BaPdLiIn (R3m)

This crystal was built from BaAuZnIn (R3m) by replacing Au by Pd, then replacing Zn by Li.

Structure relaxed by r2SCAN in a DFT program. Relaxed separately: the hybrid HSE06, PBEsol and the machine-learned potential PET-MAD-S 1.6.

Computing times, on virtual CPUs of a shared AMD EPYC server
Method | k-points | One run
r2SCAN | 11×11×11 | 1.7 min on 1 CPU
PBEsol | 11×11×11 | 53 s on 1 CPU
r2SCAN+SOC | 11×11×11 | 3.3 min on 1 CPU
HSE06 | 9×9×9 | 42 s on 8 CPUs
PET-MAD-S 1.6 | n/a | under 1 s on 1 CPU
One run is the wall time to compute the 4-atom cell from scratch, at fixed geometry with those k-points, plus any analysis of its bands, orbitals and charges, which differs between methods.

The Fermi velocity is from interpolated bands, which at times puts it 10 to 20% too low. HSE06 tends to make a metal's bands too wide and its moments too large, so a GGA is often nearer to measurement. The density of states is a broadened average over interpolated bands, and can be 20% or more from the value at the Fermi level itself.

The crystal is trigonal (R3m). Its primitive cell in fractional coordinates:
a, b, c = 4.661, 4.661, 6.466 Å; α, β, γ = 111.13°, 90°, 120°
Li 0.5215 0.043 0.5646
In 0.8121 0.6243 0.4364
Ba 0.008 0.016 0.024
Pd 0.1925 0.3851 0.5776

Property | r2SCAN | HSE06 | PBEsol | PET-MAD-S 1.6
Formation energy (eV/atom) | −0.499 | −0.527 | −0.432 | −0.518
Volume per atom (Å³) | 27.66 | 28.02 | 26.49 | 27.27
Bulk modulus (GPa) | n/a | n/a | n/a | 36
Density of states at E_F (states/eV per atom) | 0.81 | 0.71 | 0.81 | n/a
Highest phonon at Γ (cm⁻¹) | 375 | 369 | 385 | 384
Mean Fermi velocity (10⁵ m/s) | 3.7 | 4.4 | 3.7 | n/a

It has no band gap in r2SCAN. It has none in HSE06 either.

At 0 K, r2SCAN finds no imaginary vibration at the zone centre.